Relaxed structures: TaFe2Pt

Superlattices of TaFe2Pt and NbFe2Pt were built with (001) interfaces. Each has n planes of Ta and then n of Nb, and n was varied. Each stands free: its atoms and lattice relaxed, so the two kinds of layer share one in-plane lattice. The two pure crystals are given unstrained, in the same structure.

TaNbFe4Pt2 (P4/mmm), 2 + 2 superlattice, spin-polarized, relaxed in PBEsol (VASP):
{"group": "P4/mmm", "cell": {"a": 3.806, "c": 14.645}, "sites": [["Fe", "2e", 0, 0.5, 0.5], ["Fe", "2f", 0, 0.5, 0], ["Fe", "4i", 0, 0.5, 0.2498], ["Nb", "2g", 0, 0, 0.1254], ["Pt", "2h", 0.5, 0.5, 0.1251], ["Pt", "2h", 0.5, 0.5, 0.3751], ["Ta", "2g", 0, 0, 0.3754]]}
